Relaxed structures: InGaTe2

One point defect at a time was put into a sheet of InGaTe2: Te vacancy (next to 3 Ga); In-on-Te antisite (next to 3 Ga); In vacancy. The perfect cell has 36 atoms. Its lattice was held, and the atoms relaxed.

A neutral Te vacancy (next to 3 Ga) in a sheet of InGaTe2, 36-atom cell, relaxed in PBEsol:
35
Lattice="12.4866 0 0 -6.2433 10.8137 0 0 0 18.5174" pbc="T T F"
Te 2.081 1.202 6.299
Te 2.081 8.411 6.579
Te 6.23 1.187 6.695
Te 10.419 1.187 6.695
Te 0.019 4.802 6.695
Te 4.143 4.802 6.695
Te 8.324 4.806 6.66
Te -2.075 8.43 6.695
Te 6.237 8.43 6.695
In 0.139 2.323 8.009
In 4.023 2.323 8.009
In -4.162 9.773 8.009
In 8.324 2.403 8.106
In -2.081 6.008 8.106
In 6.244 6.008 8.106
In 2.081 6.069 8.131
In 0.053 9.582 8.131
In 4.109 9.582 8.131
Ga 0.347 2.203 10.653
Ga 3.815 2.203 10.653
Ga 8.324 2.399 10.705
Ga -2.078 6.01 10.705
Ga 2.081 6.028 10.728
Ga 6.24 6.01 10.705
Ga 0.018 9.602 10.728
Ga 4.145 9.602 10.728
Ga -4.162 10.013 10.653
Te 6.123 1.223 11.838
Te 10.526 1.223 11.838
Te 0.042 4.691 11.838
Te 4.12 4.691 11.838
Te -2.16 8.505 11.838
Te 6.322 8.505 11.838
Te 8.324 4.806 11.913
Te 2.081 8.411 11.994

A neutral In-on-Te antisite (next to 3 Ga) in a sheet of InGaTe2, 36-atom cell, relaxed in PBEsol:
36
Lattice="12.4866 0 0 -6.2433 10.8137 0 0 0 18.5174" pbc="T T F"
Te 6.252 1.193 6.596
Te 10.397 1.193 6.596
Te 0.003 4.818 6.596
Te 4.16 4.818 6.596
Te 8.324 4.806 6.636
Te -2.07 8.407 6.596
Te 6.232 8.407 6.596
Te 2.081 8.411 6.684
Te 2.081 1.202 6.838
In 8.324 2.389 8.065
In -0.098 2.459 8.123
In 4.26 2.459 8.123
In -2.069 6.015 8.065
In 2.081 5.977 8.082
In 6.231 6.015 8.065
In -4.162 9.5 8.123
In -0.026 9.627 8.082
In 4.188 9.627 8.082
Ga 8.324 2.394 10.67
Ga -0.157 2.494 10.741
Ga 4.319 2.494 10.741
Ga -2.074 6.012 10.67
Ga 2.081 5.981 10.686
Ga 6.236 6.012 10.67
Ga -4.162 9.431 10.741
Ga -0.023 9.625 10.686
Ga 4.185 9.625 10.686
In 2.081 1.202 11.214
Te 8.324 4.806 11.886
Te 2.081 8.411 11.874
Te 6.297 1.201 11.956
Te 10.352 1.201 11.956
Te -0.026 4.853 11.956
Te 4.188 4.853 11.956
Te -2.054 8.365 11.956
Te 6.216 8.365 11.956

A neutral In vacancy in a sheet of InGaTe2, 36-atom cell, relaxed in PBEsol:
35
Lattice="12.4866 0 0 -6.2433 10.8137 0 0 0 18.5174" pbc="T T F"
Te 6.243 1.179 6.581
Te 4.187 4.821 6.588
Te 8.299 4.821 6.588
Te -2.061 8.422 6.581
Te 2.061 8.422 6.581
Te 6.243 8.382 6.588
Te 1.767 1.383 6.985
Te 10.719 1.383 6.985
Te 0 4.444 6.985
In 4.128 2.393 8
In 8.359 2.393 8
In -2.055 5.983 8
In 2.055 5.983 8
In -4.171 9.647 8
In 4.171 9.647 8
In 6.243 6.008 8.088
In 0 9.612 8.068
Ga 4.266 2.467 10.599
Ga 8.221 2.467 10.599
Ga -2.188 6.065 10.599
Ga 2.188 6.065 10.599
Ga -4.166 9.491 10.599
Ga 4.166 9.491 10.599
Ga 6.243 6.008 10.693
Ga 0 9.612 10.671
Ga 0 2.403 11.022
Te 2.153 1.16 11.764
Te 10.333 1.16 11.764
Te 0 4.889 11.764
Te 6.243 1.192 11.927
Te 4.175 4.813 11.931
Te 8.312 4.813 11.931
Te -2.073 8.415 11.927
Te 2.073 8.415 11.927
Te 6.243 8.396 11.931
